Relaxed structures: Ba2CaMoO6

Biaxial strain was applied to Ba2CaMoO6 in the (001) plane. Positive strain is tensile. The atoms and the rest of the lattice relaxed, so that the only stress is the imposed one.

Ba2CaMoO6 (Fm-3m), relaxed in SCAN (VASP):
{"group": "Fm-3m", "cell": {"a": 8.385}, "sites": [["Ba", "8c", 0.25, 0.25, 0.25], ["Ca", "4a", 0, 0, 0], ["Mo", "4b", 0, 0, 0.5], ["O", "24e", 0, 0, 0.2712]]}

Ba2CaMoO6 (Fm-3m), -3% biaxial strain in the (001) plane, relaxed in PBE (VASP):
{"group": "I4/mmm", "cell": {"a": 5.8, "c": 8.609}, "sites": [["Ba", "4d", 0, 0.5, 0.25], ["Ca", "2a", 0, 0, 0], ["Mo", "2b", 0, 0, 0.5], ["O", "4e", 0, 0, 0.2723], ["O", "8h", 0.2316, 0.2316, 0.5]]}

Ba2CaMoO6 (Fm-3m), -3% biaxial strain in the (001) plane, relaxed in SCAN (VASP):
{"group": "I4/mmm", "cell": {"a": 5.751, "c": 8.528}, "sites": [["Ba", "4d", 0, 0.5, 0.25], ["Ca", "2a", 0, 0, 0], ["Mo", "2b", 0, 0, 0.5], ["O", "4e", 0, 0, 0.272], ["O", "8h", 0.2316, 0.2316, 0.5]]}

Ba2CaMoO6 (Fm-3m), -1.5% biaxial strain in the (001) plane, relaxed in PBE (VASP):
{"group": "I4/mmm", "cell": {"a": 5.889, "c": 8.528}, "sites": [["Ba", "4d", 0, 0.5, 0.25], ["Ca", "2a", 0, 0, 0], ["Mo", "2b", 0, 0, 0.5], ["O", "4e", 0, 0, 0.2717], ["O", "8h", 0.2302, 0.2302, 0.5]]}

Ba2CaMoO6 (Fm-3m), -1.5% biaxial strain in the (001) plane, relaxed in SCAN (VASP):
{"group": "I4/mmm", "cell": {"a": 5.84, "c": 8.452}, "sites": [["Ba", "4d", 0, 0.5, 0.25], ["Ca", "2a", 0, 0, 0], ["Mo", "2b", 0, 0, 0.5], ["O", "4e", 0, 0, 0.2716], ["O", "8h", 0.2303, 0.2303, 0.5]]}

Ba2CaMoO6 (Fm-3m), +1.5% biaxial strain in the (001) plane, relaxed in PBE (VASP):
{"group": "I4/mmm", "cell": {"a": 6.069, "c": 8.39}, "sites": [["Ba", "4d", 0, 0.5, 0.25], ["Ca", "2a", 0, 0, 0], ["Mo", "2b", 0, 0, 0.5], ["O", "4e", 0, 0, 0.2707], ["O", "8h", 0.2272, 0.2272, 0.5]]}

Ba2CaMoO6 (Fm-3m), +1.5% biaxial strain in the (001) plane, relaxed in SCAN (VASP):
{"group": "I4/mmm", "cell": {"a": 6.018, "c": 8.322}, "sites": [["Ba", "4d", 0, 0.5, 0.25], ["Ca", "2a", 0, 0, 0], ["Mo", "2b", 0, 0, 0.5], ["O", "4e", 0, 0, 0.2708], ["O", "8h", 0.2273, 0.2273, 0.5]]}

Ba2CaMoO6 (Fm-3m), +3% biaxial strain in the (001) plane, relaxed in PBE (VASP):
{"group": "I4/mmm", "cell": {"a": 6.158, "c": 8.332}, "sites": [["Ba", "4d", 0, 0.5, 0.25], ["Ca", "2a", 0, 0, 0], ["Mo", "2b", 0, 0, 0.5], ["O", "4e", 0, 0, 0.2702], ["O", "8h", 0.2256, 0.2256, 0.5]]}

Ba2CaMoO6 (Fm-3m), +3% biaxial strain in the (001) plane, relaxed in SCAN (VASP):
{"group": "I4/mmm", "cell": {"a": 6.107, "c": 8.266}, "sites": [["Ba", "4d", 0, 0.5, 0.25], ["Ca", "2a", 0, 0, 0], ["Mo", "2b", 0, 0, 0.5], ["O", "4e", 0, 0, 0.2704], ["O", "8h", 0.2257, 0.2257, 0.5]]}

Ba2CaMoO6 (Fm-3m), +3% biaxial strain in the (001) plane, other dimensions held, relaxed in PBE (VASP):
{"group": "I4/mmm", "cell": {"a": 6.158, "c": 8.456}, "sites": [["Ba", "4d", 0, 0.5, 0.25], ["Ca", "2a", 0, 0, 0], ["Mo", "2b", 0, 0, 0.5], ["O", "4e", 0, 0, 0.2716], ["O", "8h", 0.2254, 0.2254, 0.5]]}

Ba2CaMoO6 (Fm-3m), +3% biaxial strain in the (001) plane, other dimensions held, relaxed in SCAN (VASP):
{"group": "I4/mmm", "cell": {"a": 6.107, "c": 8.385}, "sites": [["Ba", "4d", 0, 0.5, 0.25], ["Ca", "2a", 0, 0, 0], ["Mo", "2b", 0, 0, 0.5], ["O", "4e", 0, 0, 0.2717], ["O", "8h", 0.2256, 0.2256, 0.5]]}
